Relaxed structures: Hg7ZnSe3Te5

Biaxial strain was applied to Hg7ZnSe3Te5 in the (0001) plane. Positive strain is tensile. Indices refer to the conventional cell of the ordered crystal (R3m). The atoms and the rest of the lattice relaxed, so that the only stress is the imposed one.

Hg7ZnSe3Te5 (R3m), relaxed in r2SCAN (VASP):
{"group": "R3m", "cell": {"a": 4.51, "c": 88.39}, "sites": [["Hg", "3a", 0, 0, 0.0021], ["Hg", "3a", 0, 0, 0.1252], ["Hg", "3a", 0, 0, 0.2519], ["Hg", "3a", 0, 0, 0.3747], ["Hg", "3a", 0, 0, 0.6248], ["Hg", "3a", 0, 0, 0.7477], ["Hg", "3a", 0, 0, 0.8748], ["Se", "3a", 0, 0, 0.0323], ["Se", "3a", 0, 0, 0.2821], ["Se", "3a", 0, 0, 0.4051], ["Te", "3a", 0, 0, 0.1573], ["Te", "3a", 0, 0, 0.5294], ["Te", "3a", 0, 0, 0.6569], ["Te", "3a", 0, 0, 0.7798], ["Te", "3a", 0, 0, 0.9066], ["Zn", "3a", 0, 0, 0.4994]]}

Hg7ZnSe3Te5 (R3m), +0.75% biaxial strain in the (0001) plane, relaxed in PBEsol (VASP):
{"group": "R3m", "cell": {"a": 4.506, "c": 87.109}, "sites": [["Hg", "3a", 0, 0, 0.0019], ["Hg", "3a", 0, 0, 0.1251], ["Hg", "3a", 0, 0, 0.2518], ["Hg", "3a", 0, 0, 0.3745], ["Hg", "3a", 0, 0, 0.6246], ["Hg", "3a", 0, 0, 0.7476], ["Hg", "3a", 0, 0, 0.8747], ["Se", "3a", 0, 0, 0.0324], ["Se", "3a", 0, 0, 0.2822], ["Se", "3a", 0, 0, 0.4052], ["Te", "3a", 0, 0, 0.1574], ["Te", "3a", 0, 0, 0.5296], ["Te", "3a", 0, 0, 0.657], ["Te", "3a", 0, 0, 0.78], ["Te", "3a", 0, 0, 0.9067], ["Zn", "3a", 0, 0, 0.4993]]}

Hg7ZnSe3Te5 (R3m), +1.5% biaxial strain in the (0001) plane, relaxed in PBEsol (VASP):
{"group": "R3m", "cell": {"a": 4.54, "c": 86.592}, "sites": [["Hg", "3a", 0, 0, 0.0018], ["Hg", "3a", 0, 0, 0.125], ["Hg", "3a", 0, 0, 0.2517], ["Hg", "3a", 0, 0, 0.3744], ["Hg", "3a", 0, 0, 0.6245], ["Hg", "3a", 0, 0, 0.7474], ["Hg", "3a", 0, 0, 0.8746], ["Se", "3a", 0, 0, 0.0325], ["Se", "3a", 0, 0, 0.2823], ["Se", "3a", 0, 0, 0.4053], ["Te", "3a", 0, 0, 0.1575], ["Te", "3a", 0, 0, 0.5297], ["Te", "3a", 0, 0, 0.6571], ["Te", "3a", 0, 0, 0.7801], ["Te", "3a", 0, 0, 0.9069], ["Zn", "3a", 0, 0, 0.4993]]}

Hg7ZnSe3Te5 (R3m), +2.25% biaxial strain in the (0001) plane, relaxed in PBEsol (VASP):
{"group": "R3m", "cell": {"a": 4.573, "c": 86.074}, "sites": [["Hg", "3a", 0, 0, 0.0016], ["Hg", "3a", 0, 0, 0.1248], ["Hg", "3a", 0, 0, 0.2515], ["Hg", "3a", 0, 0, 0.3743], ["Hg", "3a", 0, 0, 0.6244], ["Hg", "3a", 0, 0, 0.7473], ["Hg", "3a", 0, 0, 0.8745], ["Se", "3a", 0, 0, 0.0325], ["Se", "3a", 0, 0, 0.2824], ["Se", "3a", 0, 0, 0.4054], ["Te", "3a", 0, 0, 0.1576], ["Te", "3a", 0, 0, 0.5299], ["Te", "3a", 0, 0, 0.6572], ["Te", "3a", 0, 0, 0.7802], ["Te", "3a", 0, 0, 0.907], ["Zn", "3a", 0, 0, 0.4993]]}

Hg7ZnSe3Te5 (R3m), +2.25% biaxial strain in the (0001) plane, relaxed in r2SCAN (VASP):
{"group": "R3m", "cell": {"a": 4.612, "c": 86.818}, "sites": [["Hg", "3a", 0, 0, 0.0017], ["Hg", "3a", 0, 0, 0.1248], ["Hg", "3a", 0, 0, 0.2516], ["Hg", "3a", 0, 0, 0.3743], ["Hg", "3a", 0, 0, 0.6245], ["Hg", "3a", 0, 0, 0.7473], ["Hg", "3a", 0, 0, 0.8745], ["Se", "3a", 0, 0, 0.0325], ["Se", "3a", 0, 0, 0.2824], ["Se", "3a", 0, 0, 0.4053], ["Te", "3a", 0, 0, 0.1576], ["Te", "3a", 0, 0, 0.5299], ["Te", "3a", 0, 0, 0.6572], ["Te", "3a", 0, 0, 0.7801], ["Te", "3a", 0, 0, 0.9071], ["Zn", "3a", 0, 0, 0.4993]]}

Hg7ZnSe3Te5 (R3m), +2.25% biaxial strain in the (0001) plane, other dimensions held, relaxed in PBEsol (VASP):
{"group": "R3m", "cell": {"a": 4.573, "c": 87.643}, "sites": [["Hg", "3a", 0, 0, 0.0018], ["Hg", "3a", 0, 0, 0.125], ["Hg", "3a", 0, 0, 0.2517], ["Hg", "3a", 0, 0, 0.3745], ["Hg", "3a", 0, 0, 0.6246], ["Hg", "3a", 0, 0, 0.7476], ["Hg", "3a", 0, 0, 0.8746], ["Se", "3a", 0, 0, 0.0323], ["Se", "3a", 0, 0, 0.2822], ["Se", "3a", 0, 0, 0.4052], ["Te", "3a", 0, 0, 0.1574], ["Te", "3a", 0, 0, 0.5297], ["Te", "3a", 0, 0, 0.657], ["Te", "3a", 0, 0, 0.7801], ["Te", "3a", 0, 0, 0.9068], ["Zn", "3a", 0, 0, 0.4994]]}
